Relaxed structures: Mn3CoAl4

In Mn3CoAl4, one Al atom in 16 (12-fold site) was replaced by Ge or Cd. All runs used one cell of 32 atoms, in which the atoms and the lattice relaxed.

Mn3CoAl4 (P4/mmm), spin-polarized, relaxed in r2SCAN+rVV10:
{"group": "P4/mmm", "cell": {"a": 2.755, "c": 13.492}, "sites": [["Al", "2h", 0.5, 0.5, 0.132], ["Al", "2h", 0.5, 0.5, 0.3926], ["Co", "1b", 0, 0, 0.5], ["Mn", "1a", 0, 0, 0], ["Mn", "2g", 0, 0, 0.2637]]}

Ge substituting for Al (12-fold site) in Mn3CoAl4 (P4/mmm), 1 in 16, spin-polarized, relaxed in r2SCAN:
{"group": "I4mm", "cell": {"a": 5.495, "c": 27.36}, "sites": [["Al", "2a", 0, 0, 0.0537], ["Al", "2a", 0, 0, 0.1831], ["Al", "2a", 0, 0, 0.4474], ["Al", "2a", 0, 0, 0.5535], ["Al", "2a", 0, 0, 0.6842], ["Al", "2a", 0, 0, 0.8159], ["Al", "2a", 0, 0, 0.9464], ["Al", "4b", 0, 0.5, 0.0536], ["Al", "4b", 0, 0.5, 0.1838], ["Al", "4b", 0, 0.5, 0.3159], ["Al", "4b", 0, 0.5, 0.4467], ["Co", "8c", 0.2496, 0.2496, 0.0001], ["Ge", "2a", 0, 0, 0.3159], ["Mn", "8c", 0.2485, 0.2485, 0.25], ["Mn", "8c", 0.2488, 0.2488, 0.3818], ["Mn", "8c", 0.2495, 0.2495, 0.618]]}

Ge substituting for Al (12-fold site) in Mn3CoAl4 (P4/mmm), 1 in 16, spin-polarized, relaxed in PBEsol:
{"group": "I4mm", "cell": {"a": 5.503, "c": 26.052}, "sites": [["Al", "2a", 0, 0, 0.0563], ["Al", "2a", 0, 0, 0.1838], ["Al", "2a", 0, 0, 0.4452], ["Al", "2a", 0, 0, 0.5556], ["Al", "2a", 0, 0, 0.6861], ["Al", "2a", 0, 0, 0.815], ["Al", "2a", 0, 0, 0.9432], ["Al", "4b", 0, 0.5, 0.0559], ["Al", "4b", 0, 0.5, 0.1854], ["Al", "4b", 0, 0.5, 0.3149], ["Al", "4b", 0, 0.5, 0.4438], ["Co", "8c", 0.249, 0.249, 0.9999], ["Ge", "2a", 0, 0, 0.3149], ["Mn", "8c", 0.2471, 0.2471, 0.3794], ["Mn", "8c", 0.2472, 0.2472, 0.2506], ["Mn", "8c", 0.2485, 0.2485, 0.6201]]}

Ge substituting for Al (12-fold site) in Mn3CoAl4 (P4/mmm), 1 in 16, spin-polarized, relaxed in r2SCAN+rVV10:
{"group": "I4mm", "cell": {"a": 5.484, "c": 27.225}, "sites": [["Al", "2a", 0, 0, 0.0538], ["Al", "2a", 0, 0, 0.1831], ["Al", "2a", 0, 0, 0.4473], ["Al", "2a", 0, 0, 0.5535], ["Al", "2a", 0, 0, 0.6844], ["Al", "2a", 0, 0, 0.8159], ["Al", "2a", 0, 0, 0.9462], ["Al", "4b", 0, 0.5, 0.0537], ["Al", "4b", 0, 0.5, 0.184], ["Al", "4b", 0, 0.5, 0.3159], ["Al", "4b", 0, 0.5, 0.4465], ["Co", "8c", 0.2495, 0.2495, 0.0001], ["Ge", "2a", 0, 0, 0.3159], ["Mn", "8c", 0.2484, 0.2484, 0.2501], ["Mn", "8c", 0.2487, 0.2487, 0.3817], ["Mn", "8c", 0.2495, 0.2495, 0.6181]]}

Cd substituting for Al (12-fold site) in Mn3CoAl4 (P4/mmm), 1 in 16, spin-polarized, relaxed in r2SCAN:
{"group": "I4mm", "cell": {"a": 5.56, "c": 27.315}, "sites": [["Al", "2a", 0, 0, 0.0534], ["Al", "2a", 0, 0, 0.1831], ["Al", "2a", 0, 0, 0.4473], ["Al", "2a", 0, 0, 0.5537], ["Al", "2a", 0, 0, 0.6814], ["Al", "2a", 0, 0, 0.8159], ["Al", "2a", 0, 0, 0.949], ["Al", "4b", 0, 0.5, 0.0536], ["Al", "4b", 0, 0.5, 0.1821], ["Al", "4b", 0, 0.5, 0.316], ["Al", "4b", 0, 0.5, 0.4483], ["Cd", "2a", 0, 0, 0.3161], ["Co", "8c", 0.2492, 0.2492, 0.5009], ["Mn", "8c", 0.2439, 0.2439, 0.7475], ["Mn", "8c", 0.2439, 0.2439, 0.8845], ["Mn", "8c", 0.2493, 0.2493, 0.1172]]}

Cd substituting for Al (12-fold site) in Mn3CoAl4 (P4/mmm), 1 in 16, spin-polarized, relaxed in PBEsol:
{"group": "I4mm", "cell": {"a": 5.539, "c": 26.211}, "sites": [["Al", "2a", 0, 0, 0.0558], ["Al", "2a", 0, 0, 0.1844], ["Al", "2a", 0, 0, 0.4447], ["Al", "2a", 0, 0, 0.5567], ["Al", "2a", 0, 0, 0.6816], ["Al", "2a", 0, 0, 0.8149], ["Al", "2a", 0, 0, 0.947], ["Al", "4b", 0, 0.5, 0.0563], ["Al", "4b", 0, 0.5, 0.183], ["Al", "4b", 0, 0.5, 0.3148], ["Al", "4b", 0, 0.5, 0.4459], ["Cd", "2a", 0, 0, 0.3148], ["Co", "8c", 0.2488, 0.2488, 0.5012], ["Mn", "8c", 0.2426, 0.2426, 0.7469], ["Mn", "8c", 0.2434, 0.2434, 0.8827], ["Mn", "8c", 0.2482, 0.2482, 0.1192]]}

Cd substituting for Al (12-fold site) in Mn3CoAl4 (P4/mmm), 1 in 16, spin-polarized, relaxed in r2SCAN+rVV10:
{"group": "I4mm", "cell": {"a": 5.545, "c": 27.205}, "sites": [["Al", "2a", 0, 0, 0.0535], ["Al", "2a", 0, 0, 0.1832], ["Al", "2a", 0, 0, 0.4471], ["Al", "2a", 0, 0, 0.5539], ["Al", "2a", 0, 0, 0.6815], ["Al", "2a", 0, 0, 0.8159], ["Al", "2a", 0, 0, 0.9488], ["Al", "4b", 0, 0.5, 0.0537], ["Al", "4b", 0, 0.5, 0.1822], ["Al", "4b", 0, 0.5, 0.316], ["Al", "4b", 0, 0.5, 0.448], ["Cd", "2a", 0, 0, 0.316], ["Co", "8c", 0.2492, 0.2492, 0.5009], ["Mn", "8c", 0.244, 0.244, 0.8843], ["Mn", "8c", 0.244, 0.244, 0.7476], ["Mn", "8c", 0.2492, 0.2492, 0.1173]]}
